Computed properties of NiVSbO6 (Cc)

This crystal was modelled from NiVBiO6 (Cc; itself made from MnV2O6 by substitution) by replacing Bi by Sb.

Method
We optimised the atoms and lattice with plane-wave PBEsol, keeping the symmetry. We then ran the hybrid HSE06 on the result.

Computing times, on virtual CPUs of a shared Intel Xeon (Granite Rapids) server
Method | k-points | One run
PBEsol | 4×4×5 | 2.1 min on 6 CPUs
r2SCAN+rVV10 | 4×4×5 | 3.4 min on 4 CPUs
HSE06 | 2×2×3 | 8.9 min on 2 CPUs
One run is the wall time to compute the 18-atom cell from scratch, at fixed geometry with those k-points, plus any analysis of its bands, orbitals and charges, which differs between methods.

An atom moved by 0.9 Å as the cell relaxed, so its bonds may not be those that it was built with. Bulk NiVSbO6 was computed with parallel spins. At its relaxed geometry under PBEsol, one antiparallel start ends about 20 meV per magnetic atom lower, so the moment, gap and stability given are not the ground state's.

Structure
The crystal is monoclinic (Cc). Its primitive cell in POSCAR format:
NiVSbO6
1.0
5.1852 -4.4968 0.0953
5.1852 4.4968 0.0953
-2.0501 0 5.2057
O V Ni Sb
12 2 2 2
Direct
0.9754 0.838 0.8708
0.9492 0.3494 0.7014
0.838 0.9754 0.3708
0.6324 0.6276 0.0111
0.6118 0.0721 0.6983
0.6276 0.6324 0.5111
0.3152 0.3795 0.5438
0.3494 0.9492 0.2014
0.3795 0.3152 0.0438
0.2022 0.0266 0.6271
0.0721 0.6118 0.1983
0.0266 0.2022 0.1271
0.3786 0.1938 0.7285
0.1938 0.3786 0.2285
0.9221 0.0858 0.7457
0.0858 0.9221 0.2457
0.8336 0.6065 0.8232
0.6065 0.8336 0.3232

Properties
Method | Band gap (eV) | Formation energy (eV/atom) | Spin moment per atom (μB) | Volume per atom (Å³)
PBEsol | 0.24 | −1.482 | 0.22 | 13.58
HSE06 | 2.45 | n/a | 0.22 | n/a

The PBEsol gap is so narrow that the bands may be crossed or inverted. The machine-learned potential SevenNet-l3i5 disagrees on the volume per atom, giving 14.73 Å³.

Stability
At 0 K, the machine-learned potential SevenNet-l3i5 finds no imaginary vibration in a supercell of 36 atoms.